Relaxed structures: NbB

In NbB, a fraction x of the Nb atoms was replaced by V. Every composition used one cell of 8 atoms with 4 of these sites, and the atoms and the lattice relaxed.

NbB (Cmcm), relaxed in r2SCAN (VASP):
{"group": "Cmcm", "cell": {"a": 3.297, "b": 8.745, "c": 3.165}, "sites": [["B", "4c", 0, 0.4418, 0.75], ["Nb", "4c", 0, 0.1453, 0.75]]}

Nb3VB4 (Cm), relaxed in PBEsol (GPAW):
{"group": "Cm", "cell": {"a": 6.445, "b": 6.203, "c": 4.566, "beta": 110.66}, "sites": [["B", "2a", 0.0932, 0, 0.8844], ["B", "2a", 0.1002, 0.5, 0.8883], ["B", "4b", 0.1551, 0.2492, 0.1209], ["Nb", "2a", 0.4479, 0, 0.2923], ["Nb", "4b", 0.3013, 0.2503, 0.7051], ["V", "2a", 0.4459, 0.5, 0.283]]}

NbVB2 (Pm), relaxed in r2SCAN (VASP):
{"group": "Pm", "cell": {"a": 3.179, "b": 3.067, "c": 4.503, "beta": 110.67}, "sites": [["B", "1a", 0.5543, 0, 0.1086], ["B", "1b", 0.4373, 0.5, 0.8747], ["Nb", "1b", 0.1503, 0.5, 0.3004], ["V", "1a", 0.858, 0, 0.7164]]}

NbVB2 (started in Pm), relaxed in PBEsol (GPAW):
{"group": "Amm2", "cell": {"a": 3.054, "b": 3.162, "c": 8.38}, "sites": [["B", "2a", 0, 0, 0.4374], ["B", "2b", 0.5, 0, 0.555], ["Nb", "2a", 0, 0, 0.15], ["V", "2b", 0.5, 0, 0.8578]]}

NbV3B4 (Cm), relaxed in PBEsol (GPAW):
{"group": "Cm", "cell": {"a": 6.196, "b": 6.013, "c": 4.381, "beta": 110.71}, "sites": [["B", "2a", 0.1509, 0.5, 0.1192], ["B", "2a", 0.161, 0, 0.1315], ["B", "4b", 0.0959, 0.2488, 0.8826], ["Nb", "2a", 0.2999, 0.5, 0.6979], ["V", "2a", 0.3016, 0, 0.707], ["V", "4b", 0.4474, 0.2497, 0.2896]]}
